Crystal record: Cs2Au2ZrS3Se (P1)

This crystal was derived from Cs2Ag2ZrS3Se (P1) by replacing Ag by Au.

Method
We optimised the atoms and lattice with plane-wave PBEsol in our DFT code. We then ran the hybrid HSE06 (VASP) and the hybrid DD-r2SCANH (VASP) on the result.

Computing times, on virtual CPUs of a shared AMD EPYC server
Method | k-points | One run
PBEsol (our DFT code) | 4×4×4 | 80 s on 1 CPU
DD-r2SCANH (VASP) | 2×3×2 | not given
HSE06 (VASP) | 2×3×2 | not given
One run is the wall time to compute the 9-atom cell from scratch, at fixed geometry with those k-points, plus any analysis of its bands, orbitals and charges, which differs between methods. One run of DD-r2SCANH (VASP) leaves out the run for its permittivity.

A machine-learned potential finds that this structure, once disturbed, distorts and gains at least 35 meV per atom. The DD-r2SCANH k-mesh misses a band edge, which was reached by a step of 0.22 eV along the PBEsol bands. The formation energy's elemental references include the S8 molecule. DD-r2SCANH is a dielectric-dependent global hybrid on r2SCAN, whose share of exact exchange is 1/ε∞. By the cell's electronic permittivity in r2SCAN, 1/ε∞ is 17.9%.

Structure
The crystal is triclinic (P1). Its primitive cell in POSCAR format:
Cs2Au2ZrS3Se
1.0
6.0173 0.0078 -0.0121
0.0604 6.0202 0.0068
-0.0062 3.0177 6.9282
S Se Zr Au Cs
3 1 1 2 2
Direct
0.4959 0.1269 0.7068
0.0342 0.6646 0.7077
0.0294 0.3323 0.3039
0.5091 0.8535 0.2931
0.265 0.996 0.5041
0.766 0.0069 0.5075
0.2519 0.4911 0.5116
0.0012 0.0029 0.9975
0.5357 0.496 0.9967

Stability
At 0 K, PBEsol finds no imaginary vibration at the zone centre.

Properties
Property | Method and value
Band gap (eV) | PBEsol gives 1.25, HSE06 gives 2.25, DD-r2SCANH gives 2.71
Formation energy (eV/atom) | PBEsol gives −1.002
Volume per atom (Å³) | PBEsol gives 27.87
Mean static permittivity | PBEsol gives 10.3

In PBEsol the gap is indirect; the valence edge is mainly S p and Au d. r2SCAN in our DFT code has no result, as its relaxation didn't settle in 14 steps. The machine-learned potential MACE-MPA-0 has no result, as it relaxes the crystal to another structure.